Relaxed structures: InGa2As3

In InGa2As3, one In atom in 6 was replaced by Sn or Pb. All runs used one cell of 36 atoms, in which the atoms and the lattice relaxed.

Sn substituting for In in InGa2As3 (P1), 1 in 6, relaxed in r2SCAN:
36
Lattice="3.9127 -2.9377 7.8489 -2.5971 5.8218 7.8232 -6.5008 -8.7527 0.0123" pbc="T T T"
As -2.52 -2.41 1.452
As -5.21 -5.443 2.727
Ga -3.234 -6.807 3.333
Ga -3.227 -0.968 3.308
As -1.29 -5.392 3.946
As -1.284 0.446 3.909
Ga -5.896 -3.92 4.541
Ga 0.647 -1.001 4.523
As -3.866 -8.377 5.125
As -3.882 -2.54 5.122
Ga -1.928 -3.901 5.837
Ga -1.956 1.939 5.772
As -6.579 -5.358 6.41
As -0.06 -2.422 6.401
In -4.529 -6.829 7.155
In 1.974 -3.899 7.176
Sn -4.537 -0.976 7.161
As -2.589 -5.191 7.839
As -2.585 0.668 7.835
As -2.591 -11.005 7.859
In -7.193 -3.909 8.509
In -0.647 -1 8.525
In -0.656 -6.812 8.569
As -5.125 -2.443 9.283
As 1.386 0.486 9.268
Ga -3.242 -9.739 9.888
Ga -3.218 -3.922 9.865
Ga -3.256 1.933 9.889
As -1.297 3.285 10.529
As -1.297 -2.547 10.551
Ga 0.672 1.905 11.137
As -3.893 -5.406 11.751
Ga -1.934 -1.002 12.359
As 0.029 0.377 12.967
Ga -4.547 -3.939 13.644
As -2.674 -2.431 14.245

Sn substituting for In in InGa2As3 (P1), 1 in 6, relaxed in PBEsol:
36
Lattice="3.9038 -2.9317 7.8241 -2.5936 5.81 7.7997 -6.4874 -8.7342 0.0132" pbc="T T T"
As -2.517 -2.405 1.448
As -5.201 -5.43 2.719
Ga -3.228 -6.789 3.322
Ga -3.223 -0.962 3.3
As -1.288 -5.382 3.936
As -1.28 0.444 3.897
Ga -5.885 -3.909 4.529
Ga 0.647 -0.997 4.508
As -3.857 -8.36 5.109
As -3.874 -2.537 5.105
Ga -1.923 -3.892 5.82
Ga -1.953 1.934 5.754
As -6.565 -5.348 6.394
As -0.057 -2.417 6.383
In -4.52 -6.817 7.131
Sn -4.528 -0.974 7.139
In 1.97 -3.89 7.156
As -2.587 -10.983 7.837
As -2.585 -5.185 7.814
As -2.579 0.667 7.813
In -0.655 -6.799 8.544
In -7.181 -3.899 8.482
In -0.649 -0.998 8.498
As 1.378 0.486 9.237
As -5.119 -2.44 9.256
Ga -3.214 -3.914 9.833
Ga -3.24 -9.717 9.859
Ga -3.253 1.928 9.859
As -1.297 -2.541 10.518
As -1.296 3.279 10.494
Ga 0.667 1.904 11.103
As -3.887 -5.394 11.714
Ga -1.931 -0.997 12.322
As 0.027 0.379 12.929
Ga -4.538 -3.933 13.603
As -2.672 -2.424 14.203

Pb substituting for In in InGa2As3 (P1), 1 in 6, relaxed in r2SCAN:
36
Lattice="3.9157 -2.9244 7.8591 -2.5915 5.843 7.8474 -6.5111 -8.7704 -0.0064" pbc="T T T"
As -2.521 -2.41 1.416
As -5.211 -5.462 2.704
Ga -3.224 -0.983 3.282
Ga -3.245 -6.83 3.35
As -1.29 -5.4 3.918
As -1.3 0.453 3.92
Ga -5.877 -3.935 4.519
Ga 0.634 -0.985 4.541
As -3.855 -2.594 5.038
As -3.905 -8.379 5.151
Ga -1.926 -3.916 5.817
Ga -1.933 1.969 5.793
As -6.572 -5.342 6.408
As -0.075 -2.415 6.413
In -4.536 -6.822 7.179
In 1.978 -3.884 7.159
Pb -4.53 -0.966 7.167
As -2.594 -11.018 7.847
As -2.608 -5.164 7.852
As -2.498 0.748 7.878
In -7.195 -3.918 8.528
In -0.628 -0.979 8.544
In -0.671 -6.793 8.557
As 1.404 0.501 9.305
As -5.156 -2.485 9.379
Ga -3.235 -9.749 9.882
Ga -3.232 -3.916 9.899
Ga -3.24 1.972 9.902
As -1.296 -2.539 10.562
As -1.297 3.315 10.58
Ga 0.682 1.926 11.169
As -3.889 -5.407 11.781
Ga -1.941 -0.981 12.36
As 0.031 0.392 12.99
Ga -4.564 -3.909 13.657
As -2.754 -2.351 14.233

Pb substituting for In in InGa2As3 (P1), 1 in 6, relaxed in PBEsol:
36
Lattice="3.9097 -2.9338 7.8375 -2.5932 5.8217 7.8138 -6.4949 -8.7495 0.0087" pbc="T T T"
As -2.516 -2.408 1.422
As -5.203 -5.449 2.709
Ga -3.236 -6.808 3.345
Ga -3.219 -0.973 3.281
As -1.285 -5.392 3.923
As -1.287 0.447 3.904
Ga -5.876 -3.926 4.52
Ga 0.639 -0.991 4.523
As -3.853 -2.582 5.045
As -3.881 -8.37 5.135
Ga -1.919 -3.91 5.814
Ga -1.938 1.952 5.766
As -6.558 -5.346 6.4
As -0.064 -2.419 6.394
In 1.974 -3.89 7.15
Pb -4.529 -0.972 7.149
In -4.524 -6.823 7.159
As -2.587 -11.005 7.842
As -2.598 -5.174 7.832
As -2.511 0.721 7.847
In -7.193 -3.917 8.501
In -0.635 -0.996 8.519
In -0.668 -6.794 8.551
As -5.146 -2.487 9.336
As 1.393 0.485 9.264
Ga -3.234 -9.74 9.869
Ga -3.222 -3.924 9.868
Ga -3.247 1.95 9.874
As -1.295 -2.549 10.533
As -1.296 3.291 10.531
Ga 0.674 1.908 11.128
As -3.881 -5.41 11.745
Ga -1.934 -0.992 12.327
As 0.03 0.376 12.948
Ga -4.554 -3.928 13.62
As -2.736 -2.375 14.199
